Relaxed structures: GeHfO4

Films of GeHfO4 with (10-10) faces were cut to different thicknesses. Each has the bulk's composition, and bare surfaces. Indices refer to the conventional cell of the ordered crystal (P63mc). The in-plane lattice was held at the bulk's, and all atoms relaxed.

GeHfO4 (P63mc), relaxed in revPBE (SIESTA):
{"group": "P6_3mc", "cell": {"a": 6.073, "c": 9.912}, "sites": [["Ge", "2b", "1/3", "2/3", 0.0625], ["Hf", "2b", "1/3", "2/3", 0.4377], ["O", "2b", "1/3", "2/3", 0.2415], ["O", "6c", 0.0154, 0.5077, 0.0028]]}

The (10-10) surface of GeHfO4 (P63mc), 5.2 Å film, relaxed in r2SCAN (VASP) (doubtful):
12
Lattice="5.974 0 0 0 9.7486 0 0 0 18.0394" pbc="T T F"
O 2.987 0.047 6.717
Hf 2.987 5.554 8.129
Ge 2.987 9.202 8.256
O 2.987 7.395 8.408
O 1.397 4.743 8.705
O 4.577 4.743 8.705
O 1.59 9.617 9.334
O 4.384 9.617 9.334
O 0 2.52 9.632
Ge 0 4.327 9.783
Hf 0 0.68 9.911
O 0 4.921 11.322

The (10-10) surface of GeHfO4 (P63mc), 5.2 Å film, relaxed in PBE (VASP):
12
Lattice="6.02 0 0 0 9.8182 0 0 0 18.0394" pbc="T T F"
O 3.01 0.039 6.676
Hf 3.01 5.59 8.112
Ge 3.01 9.272 8.232
O 3.01 7.442 8.393
O 1.413 4.783 8.714
O 4.607 4.783 8.714
O 1.597 9.692 9.325
O 4.423 9.692 9.325
O 0 2.533 9.646
Ge 0 4.363 9.807
Hf 0 0.681 9.928
O 0 4.948 11.364

The (10-10) surface of GeHfO4 (P63mc), 5.2 Å film, relaxed in revPBE (SIESTA):
12
Lattice="6.0737 0 0 0 9.9126 0 0 0 18.0394" pbc="T T F"
O 3.037 0.144 6.666
Hf 3.037 5.622 8.129
Ge 3.037 9.369 8.199
O 3.037 7.5 8.301
O 1.432 4.79 8.702
O 4.641 4.79 8.702
O 1.604 9.746 9.338
O 4.469 9.746 9.338
O 0 2.544 9.738
Ge 0 4.412 9.84
Hf 0 0.666 9.91
O 0 5.1 11.373
